Relaxed structures: In4TeSeS2

In In4TeSeS2, every In atom was replaced by Al or Ga. Each began in the structure of In4TeSeS2, and the atoms and the lattice relaxed within its symmetry.

In4TeSeS2 (P3m1), relaxed in PBE+D3(BJ) (GPAW):
{"group": "P3m1", "cell": {"a": 4.022, "c": 32.814}, "sites": [["In", "1b", "1/3", "2/3", 0.0419], ["In", "1b", "1/3", "2/3", 0.4684], ["In", "1b", "1/3", "2/3", 0.5529], ["In", "1b", "1/3", "2/3", 0.9569], ["In", "1c", "2/3", "1/3", 0.1927], ["In", "1c", "2/3", "1/3", 0.2774], ["In", "1c", "2/3", "1/3", 0.7124], ["In", "1c", "2/3", "1/3", 0.7976], ["S", "1a", 0, 0, 0.0751], ["S", "1b", "1/3", "2/3", 0.1595], ["S", "1b", "1/3", "2/3", 0.679], ["S", "1b", "1/3", "2/3", 0.8309], ["Se", "1a", 0, 0, 0.592], ["Se", "1a", 0, 0, 0.9178], ["Te", "1a", 0, 0, 0.421], ["Te", "1b", "1/3", "2/3", 0.3246]]}

Al4TeSeS2 (P3m1), relaxed in PBE+D3(BJ) (GPAW):
{"group": "P3m1", "cell": {"a": 3.726, "c": 32.269}, "sites": [["Al", "1b", "1/3", "2/3", 0.0391], ["Al", "1b", "1/3", "2/3", 0.4709], ["Al", "1b", "1/3", "2/3", 0.55], ["Al", "1b", "1/3", "2/3", 0.9596], ["Al", "1c", "2/3", "1/3", 0.1957], ["Al", "1c", "2/3", "1/3", 0.275], ["Al", "1c", "2/3", "1/3", 0.7151], ["Al", "1c", "2/3", "1/3", 0.7947], ["S", "1a", 0, 0, 0.0695], ["S", "1b", "1/3", "2/3", 0.1652], ["S", "1b", "1/3", "2/3", 0.6846], ["S", "1b", "1/3", "2/3", 0.8252], ["Se", "1a", 0, 0, 0.5865], ["Se", "1a", 0, 0, 0.9231], ["Te", "1a", 0, 0, 0.4258], ["Te", "1b", "1/3", "2/3", 0.32]]}

Ga4TeSeS2 (P3m1), relaxed in PBE+D3(BJ) (GPAW):
{"group": "P3m1", "cell": {"a": 3.778, "c": 31.521}, "sites": [["Ga", "1b", "1/3", "2/3", 0.0382], ["Ga", "1b", "1/3", "2/3", 0.4716], ["Ga", "1b", "1/3", "2/3", 0.549], ["Ga", "1b", "1/3", "2/3", 0.9602], ["Ga", "1c", "2/3", "1/3", 0.1971], ["Ga", "1c", "2/3", "1/3", 0.2747], ["Ga", "1c", "2/3", "1/3", 0.7155], ["Ga", "1c", "2/3", "1/3", 0.7936], ["S", "1a", 0, 0, 0.0703], ["S", "1b", "1/3", "2/3", 0.165], ["S", "1b", "1/3", "2/3", 0.6834], ["S", "1b", "1/3", "2/3", 0.8257], ["Se", "1a", 0, 0, 0.5866], ["Se", "1a", 0, 0, 0.9227], ["Te", "1a", 0, 0, 0.4263], ["Te", "1b", "1/3", "2/3", 0.3199]]}
